Relaxed structures: Bi4Se3Te3

Sheets with different numbers of (001) layers were taken from layered Bi4Se3Te3, stacked as in the bulk. Indices refer to the conventional cell of the ordered crystal (P2/m). On the hexagonal axes of the simpler crystal in which Se and Te aren't told apart, (001) is of the type {0001}. Each sheet stands free in vacuum, and its atoms and in-plane lattice relaxed.

A sheet of Bi4Se3Te3 (P2/m), 1 layer, relaxed in PBE+D3(BJ) (GPAW):
10
Lattice="7.3295 0 0 0 4.2319 0 0 0 20.3682" pbc="T T F"
Te 2.42 0 6.467
Se 6.118 2.116 6.601
Bi 4.957 0 8.155
Bi 1.136 2.116 8.234
Se 0 0 10.184
Te 3.665 2.116 10.184
Bi 6.193 2.116 12.134
Bi 2.373 0 12.213
Se 1.212 2.116 13.767
Te 4.909 0 13.901

A sheet of Bi4Se3Te3 (P2/m), 2 layers, relaxed in PBE+D3(BJ) (GPAW):
20
Lattice="7.3487 0 0 0 4.2438 0 0 0 30.1807" pbc="T T F"
Te 2.425 0 6.456
Se 6.138 2.122 6.586
Bi 4.974 0 8.129
Bi 1.139 2.122 8.218
Se 7.338 0 10.155
Te 3.683 2.122 10.164
Bi 6.206 2.122 12.116
Bi 2.367 0 12.158
Se 1.233 2.122 13.74
Te 4.893 0 13.864
Te 0.1 0 16.317
Se 3.76 2.122 16.44
Bi 2.626 0 18.023
Bi 6.136 2.122 18.065
Se 5.004 0 20.026
Te 1.31 2.122 20.017
Bi 3.854 2.122 21.962
Bi 0.02 0 22.052
Se 6.204 2.122 23.595
Te 2.569 0 23.725
